Relaxed structures: Ga3AlAs4

In Ga3AlAs4, one Al atom in 4 was replaced by Si, Sn or Hg. All runs used one cell of 32 atoms, in which the atoms and the lattice relaxed.

Si substituting for Al in Ga3AlAs4 (P3m1), 1 in 4, spin-polarized, relaxed in PBE (GPAW):
{"group": "P3m1", "cell": {"a": 8.161, "c": 13.281}, "sites": [["Al", "3d", 0.0039, 0.5019, 0.2512], ["As", "1a", 0, 0, 0.4315], ["As", "1a", 0, 0, 0.9378], ["As", "1b", "1/3", "2/3", 0.1872], ["As", "1b", "1/3", "2/3", 0.6898], ["As", "3d", 0.0017, 0.5008, 0.437], ["As", "3d", 0.3308, 0.1654, 0.1906], ["As", "3d", 0.3322, 0.1661, 0.6862], ["As", "3d", 0.5005, 0.0011, 0.9384], ["Ga", "1a", 0, 0, 0.7487], ["Ga", "1b", "1/3", "2/3", 0.5022], ["Ga", "1b", "1/3", "2/3", 0.9982], ["Ga", "3d", 0.3322, 0.1661, 0], ["Ga", "3d", 0.3349, 0.1674, 0.4974], ["Ga", "3d", 0.5006, 0.0012, 0.7487], ["Si", "1a", 0, 0, 0.2482]]}

Sn substituting for Al in Ga3AlAs4 (P3m1), 1 in 4, relaxed in PBE (GPAW):
{"group": "P3m1", "cell": {"a": 8.214, "c": 13.378}, "sites": [["Al", "3d", 0.0035, 0.5017, 0.2518], ["As", "1a", 0, 0, 0.4464], ["As", "1a", 0, 0, 0.939], ["As", "1b", "1/3", "2/3", 0.1883], ["As", "1b", "1/3", "2/3", 0.6874], ["As", "3d", 0.0007, 0.5003, 0.4375], ["As", "3d", 0.0019, 0.5009, 0.9367], ["As", "3d", 0.3338, 0.1669, 0.6889], ["As", "3d", 0.3556, 0.1778, 0.1841], ["Ga", "1a", 0, 0, 0.7495], ["Ga", "1b", "1/3", "2/3", 0.5005], ["Ga", "1b", "1/3", "2/3", 0.9993], ["Ga", "3d", 0.0009, 0.5004, 0.7487], ["Ga", "3d", 0.3359, 0.168, 0.9957], ["Ga", "3d", 0.3377, 0.1688, 0.5015], ["Sn", "1a", 0, 0, 0.2471]]}

Hg substituting for Al in Ga3AlAs4 (P3m1), 1 in 4, relaxed in PBE (GPAW):
{"group": "P3m1", "cell": {"a": 8.14, "c": 13.492}, "sites": [["Al", "3d", 0.5006, 0.0012, 0.2497], ["As", "1a", 0, 0, 0.4469], ["As", "1a", 0, 0, 0.9379], ["As", "1b", "1/3", "2/3", 0.1887], ["As", "1b", "1/3", "2/3", 0.684], ["As", "3d", 0.0028, 0.5014, 0.9351], ["As", "3d", 0.3351, 0.1675, 0.6887], ["As", "3d", 0.3479, 0.1739, 0.1821], ["As", "3d", 0.5008, 0.0016, 0.4355], ["Ga", "1a", 0, 0, 0.751], ["Ga", "1b", "1/3", "2/3", 0.0022], ["Ga", "1b", "1/3", "2/3", 0.4975], ["Ga", "3d", 0.0023, 0.5011, 0.75], ["Ga", "3d", 0.3346, 0.1673, 0.5031], ["Ga", "3d", 0.3374, 0.1687, 0.9987], ["Hg", "1a", 0, 0, 0.2549]]}
